Relaxed structures: Li2ScTaS4

A uniaxial stress strained Li2ScTaS4 along [010]. Positive strain is tensile. Indices refer to the conventional cell of the ordered crystal (P2/m). On the hexagonal axes of the simpler crystal in which Sc and Ta aren't told apart, [010] is of the type <11-20>. The atoms and the rest of the lattice relaxed, so that the only stress is the imposed one.

Li2ScTaS4 (P2/m), -3% uniaxial strain along [010], relaxed in PBE (VASP):
{"group": "P2/m", "cell": {"a": 6.175, "b": 3.39, "c": 6.346, "beta": 90.59}, "sites": [["Li", "1c", 0, 0, 0.5], ["Li", "1h", 0.5, 0.5, 0.5], ["S", "2m", 0.3233, 0, 0.245], ["S", "2n", 0.1641, 0.5, 0.7571], ["Sc", "1e", 0.5, 0.5, 0], ["Ta", "1a", 0, 0, 0]]}

Li2ScTaS4 (P2/m), -1.5% uniaxial strain along [010], relaxed in PBE (VASP):
{"group": "P2/m", "cell": {"a": 6.154, "b": 3.443, "c": 6.327, "beta": 90.45}, "sites": [["Li", "1c", 0, 0, 0.5], ["Li", "1h", 0.5, 0.5, 0.5], ["S", "2m", 0.3244, 0, 0.2449], ["S", "2n", 0.1628, 0.5, 0.7578], ["Sc", "1e", 0.5, 0.5, 0], ["Ta", "1a", 0, 0, 0]]}

Li2ScTaS4 (P2/m), +1.5% uniaxial strain along [010], relaxed in PBE (VASP):
{"group": "P2/m", "cell": {"a": 6.112, "b": 3.548, "c": 6.291, "beta": 90.11}, "sites": [["Li", "1c", 0, 0, 0.5], ["Li", "1h", 0.5, 0.5, 0.5], ["S", "2m", 0.3263, 0, 0.2445], ["S", "2n", 0.1605, 0.5, 0.7591], ["Sc", "1e", 0.5, 0.5, 0], ["Ta", "1a", 0, 0, 0]]}

Li2ScTaS4 (P2/m), +3% uniaxial strain along [010], relaxed in PBE (VASP):
{"group": "P2/m", "cell": {"a": 6.091, "b": 3.6, "c": 6.275, "beta": 90.08}, "sites": [["Li", "1c", 0, 0, 0.5], ["Li", "1h", 0.5, 0.5, 0.5], ["S", "2m", 0.3271, 0, 0.7558], ["S", "2n", 0.1596, 0.5, 0.2402], ["Sc", "1e", 0.5, 0.5, 0], ["Ta", "1a", 0, 0, 0]]}

Li2ScTaS4 (P2/m), +3% uniaxial strain along [010], other dimensions held, relaxed in PBE (VASP):
{"group": "P2/m", "cell": {"a": 6.134, "b": 3.6, "c": 6.308, "beta": 90.29}, "sites": [["Li", "1c", 0, 0, 0.5], ["Li", "1h", 0.5, 0.5, 0.5], ["S", "2m", 0.3274, 0, 0.2428], ["S", "2n", 0.1588, 0.5, 0.7614], ["Sc", "1e", 0.5, 0.5, 0], ["Ta", "1a", 0, 0, 0]]}
